Computed properties of Cd2Mg2SSe3 (Amm2)

Cd2Mg2SSe3 was built from Cd2Zn2SSe3 (Amm2; itself made from CdZnSe2 by substitution) by replacing Zn by Mg.

Method
The geometry is from HSE06 (our DFT code, 420 eV cutoff) under symmetry constraints. Values from r2SCAN (our DFT code) and the machine-learned potential PET-MAD-S 1.6 follow a separate relaxation.

Computing times, on virtual CPUs of a shared Intel Xeon server
Method | k-points | One run
HSE06 (our DFT code) | 4×3×3 | 2.4 min on 2 CPUs
r2SCAN (our DFT code) | 6×4×4 | 2.2 min on 1 CPU
r2SCAN+D3(BJ) (VASP) | 6×4×4 | not given
r2SCAN-L (VASP) | 6×4×4 | not given
CAM-B3LYP (our DFT code) | 4×3×3 | 2.5 min on 2 CPUs
PET-MAD-S 1.6 | n/a | under 1 s on 1 CPU
One run is the wall time to compute the 8-atom cell from scratch, at fixed geometry with those k-points, plus any analysis of its bands, orbitals and charges, which differs between methods. Semilocal runs correct the energies, forces and stresses of HSE06 (our DFT code) and CAM-B3LYP (our DFT code) for a coarse k-mesh, and a single run's time leaves them out.

The formation energy's elemental references include the S8 molecule. The HSE06 k-mesh is coarse, which can put its gap about 0.05 eV off.

Properties
Property | HSE06 | r2SCAN | PET-MAD-S 1.6
Band gap (eV) | 2.49 | 2.08 | n/a
Formation energy (eV/atom) | −1.105 | −1.140 | −1.146
Volume per atom (Å³) | 26.70 | 26.60 | 26.55
Bulk modulus (GPa) | n/a | n/a | 50
Harmonic-mean electron mass (m_e) | n/a | 0.183 | n/a
Harmonic-mean hole mass (m_e) | n/a | 0.45 | n/a

In HSE06 the gap is direct. CAM-B3LYP typically makes a semiconductor's gap 2.5 eV too wide. The hybrid CAM-B3LYP in our DFT code disagrees on the band gap, giving 5.08 eV. All-electron LDA in the program FLEUR disagrees on the band gap, giving 1.28 eV.

Stability
At 0 K, HSE06 finds no imaginary vibration at the zone centre.

Structure
data_Cd2Mg2SSe3
_symmetry_space_group_name_H-M 'Amm2'
_symmetry_Int_Tables_number 38
_cell_length_a 4.23
_cell_length_b 8.481
_cell_length_c 11.908
_cell_angle_alpha 90
_cell_angle_beta 90
_cell_angle_gamma 90
loop_
_atom_site_label
_atom_site_fract_x
_atom_site_fract_y
_atom_site_fract_z
S1 0 0 0.3812
Mg1 0.5 0 0.0012
Mg2 0.5 0 0.4923
Se1 0 0 0.8803
Se2 0.5 0.2518 0.1195
Cd1 0 0.2438 0.2531

Cd has 1 S at 2.57 and 3 Se at 2.65 Å.